Relaxed structures: FeSe2

Hydrostatic pressure was applied to FeSe2. The atoms and the lattice relaxed at each pressure.

FeSe2 (Pnnm), relaxed in TM (VASP):
{"group": "Pnnm", "cell": {"a": 4.747, "b": 5.719, "c": 3.555}, "sites": [["Fe", "2a", 0, 0, 0], ["Se", "4g", 0.2149, 0.3686, 0]]}

FeSe2 (Pnnm), at 2 GPa, relaxed in r2SCAN (VASP):
{"group": "Pnnm", "cell": {"a": 4.758, "b": 5.731, "c": 3.564}, "sites": [["Fe", "2a", 0, 0, 0], ["Se", "4g", 0.2132, 0.3695, 0]]}

FeSe2 (Pnnm), at 2 GPa, relaxed in LDA (GPAW):
{"group": "Pnnm", "cell": {"a": 4.664, "b": 5.624, "c": 3.503}, "sites": [["Fe", "2a", 0, 0, 0], ["Se", "4g", 0.2188, 0.3663, 0]]}

FeSe2 (Pnnm), at 2 GPa, relaxed in TM (VASP):
{"group": "Pnnm", "cell": {"a": 4.722, "b": 5.693, "c": 3.538}, "sites": [["Fe", "2a", 0, 0, 0], ["Se", "4g", 0.2147, 0.3684, 0]]}

FeSe2 (Pnnm), at 4 GPa, relaxed in r2SCAN (VASP):
{"group": "Pnnm", "cell": {"a": 4.734, "b": 5.706, "c": 3.546}, "sites": [["Fe", "2a", 0, 0, 0], ["Se", "4g", 0.2131, 0.3693, 0]]}

FeSe2 (Pnnm), at 4 GPa, relaxed in LDA (GPAW):
{"group": "Pnnm", "cell": {"a": 4.643, "b": 5.603, "c": 3.489}, "sites": [["Fe", "2a", 0, 0, 0], ["Se", "4g", 0.2185, 0.3663, 0]]}

FeSe2 (Pnnm), at 4 GPa, relaxed in TM (VASP):
{"group": "Pnnm", "cell": {"a": 4.7, "b": 5.669, "c": 3.521}, "sites": [["Fe", "2a", 0, 0, 0], ["Se", "4g", 0.2145, 0.3683, 0]]}

FeSe2 (Pnnm), at 8 GPa, relaxed in r2SCAN (VASP):
{"group": "Pnnm", "cell": {"a": 4.692, "b": 5.66, "c": 3.514}, "sites": [["Fe", "2a", 0, 0, 0], ["Se", "4g", 0.2129, 0.369, 0]]}

FeSe2 (Pnnm), at 8 GPa, relaxed in PBEsol (VASP):
{"group": "Pnnm", "cell": {"a": 4.639, "b": 5.606, "c": 3.489}, "sites": [["Fe", "2a", 0, 0, 0], ["Se", "4g", 0.2173, 0.3666, 0]]}

FeSe2 (Pnnm), at 8 GPa, relaxed in LDA (GPAW):
{"group": "Pnnm", "cell": {"a": 4.605, "b": 5.565, "c": 3.463}, "sites": [["Fe", "2a", 0, 0, 0], ["Se", "4g", 0.2179, 0.3662, 0]]}

FeSe2 (Pnnm), at 8 GPa, relaxed in TM (VASP):
{"group": "Pnnm", "cell": {"a": 4.659, "b": 5.626, "c": 3.491}, "sites": [["Fe", "2a", 0, 0, 0], ["Se", "4g", 0.2141, 0.3681, 0]]}
